Relaxed structures: BaSrTi2O6

In BaSrTi2O6, a fraction x of the Ba atoms was replaced by Pb. Every composition used one cell of 20 atoms with 2 of these sites, and the atoms and the lattice relaxed.

BaPbSr2Ti4O12 (P4/mmm), unstable to distortion according to a learned potential, relaxed in PBE (GPAW):
{"group": "P4/mmm", "cell": {"a": 5.615, "c": 7.946}, "sites": [["Ba", "1b", 0, 0, 0.5], ["O", "2e", 0, 0.5, 0.5], ["O", "2f", 0, 0.5, 0], ["O", "8r", 0.2504, 0.2504, 0.2432], ["Pb", "1d", 0.5, 0.5, 0.5], ["Sr", "1a", 0, 0, 0], ["Sr", "1c", 0.5, 0.5, 0], ["Ti", "4i", 0, 0.5, 0.2465]]}
